Relaxed structures: HAlO2

In HAlO2, every O atom was replaced by S or Se. Each began in the structure of HAlO2, and the atoms and the lattice relaxed within its symmetry.

HAlO2 (R3m), relaxed in PBEsol (Quantum ESPRESSO):
{"group": "R3m", "cell": {"a": 2.861, "c": 13.132}, "sites": [["Al", "3a", 0, 0, 0.998], ["H", "3a", 0, 0, 0.4936], ["O", "3a", 0, 0, 0.4078], ["O", "3a", 0, 0, 0.5938]]}

HAlO2 (R3m), relaxed in SCAN+rVV10 (VASP):
{"group": "R3m", "cell": {"a": 2.844, "c": 13.245}, "sites": [["Al", "3a", 0, 0, 0.9955], ["H", "3a", 0, 0, 0.5054], ["O", "3a", 0, 0, 0.3952], ["O", "3a", 0, 0, 0.584]]}

HAlS2 (R3m), relaxed in PBEsol (Quantum ESPRESSO):
{"group": "R3m", "cell": {"a": 3.543, "c": 17.946}, "sites": [["Al", "3a", 0, 0, 0.9996], ["H", "3a", 0, 0, 0.4875], ["S", "3a", 0, 0, 0.4073], ["S", "3a", 0, 0, 0.5989]]}

HAlS2 (R3m), relaxed in LDA (VASP):
{"group": "R3m", "cell": {"a": 3.517, "c": 17.746}, "sites": [["Al", "3a", 0, 0, 0.9993], ["H", "3a", 0, 0, 0.489], ["S", "3a", 0, 0, 0.4072], ["S", "3a", 0, 0, 0.5977]]}

HAlS2 (R3m), relaxed in r2SCAN (VASP):
{"group": "R3m", "cell": {"a": 3.553, "c": 18.532}, "sites": [["Al", "3a", 0, 0, 0.0004], ["H", "3a", 0, 0, 0.4818], ["S", "3a", 0, 0, 0.4075], ["S", "3a", 0, 0, 0.6035]]}

HAlS2 (R3m), relaxed in SCAN+rVV10 (VASP):
{"group": "R3m", "cell": {"a": 3.539, "c": 18.377}, "sites": [["Al", "3a", 0, 0, 0.9929], ["H", "3a", 0, 0, 0.5107], ["S", "3a", 0, 0, 0.3906], ["S", "3a", 0, 0, 0.5858]]}

HAlS2 (R3m), relaxed in HSE06 (VASP):
{"group": "R3m", "cell": {"a": 3.548, "c": 18.761}, "sites": [["Al", "3a", 0, 0, 0.9925], ["H", "3a", 0, 0, 0.5133], ["S", "3a", 0, 0, 0.3882], ["S", "3a", 0, 0, 0.586]]}

HAlSe2 (Cm), relaxed in PBEsol (Quantum ESPRESSO):
{"group": "Cm", "cell": {"a": 6.497, "b": 3.754, "c": 6.715, "beta": 109.01}, "sites": [["Al", "2a", 0.0005, 0, 0.9948], ["H", "2a", 0.0104, 0.5, 0.525], ["Se", "2a", 0.0929, 0.5, 0.7741], ["Se", "2a", 0.4029, 0, 0.1996]]}

HAlSe2 (Cm), relaxed in LDA (VASP):
{"group": "Cm", "cell": {"a": 6.468, "b": 3.716, "c": 6.576, "beta": 107.88}, "sites": [["Al", "2a", 0.0007, 0, 0.996], ["H", "2a", 0.0089, 0.5, 0.5169], ["Se", "2a", 0.0985, 0.5, 0.7756], ["Se", "2a", 0.3988, 0, 0.2051]]}

HAlSe2 (Cm), relaxed in HSE06 (VASP):
{"group": "Cm", "cell": {"a": 6.504, "b": 3.756, "c": 7.001, "beta": 108.03}, "sites": [["Al", "2a", 0.001, 0, 0.0095], ["H", "2a", 0.481, 0, 0.4503], ["Se", "2a", 0.1047, 0.5, 0.8205], ["Se", "2a", 0.4065, 0, 0.2261]]}
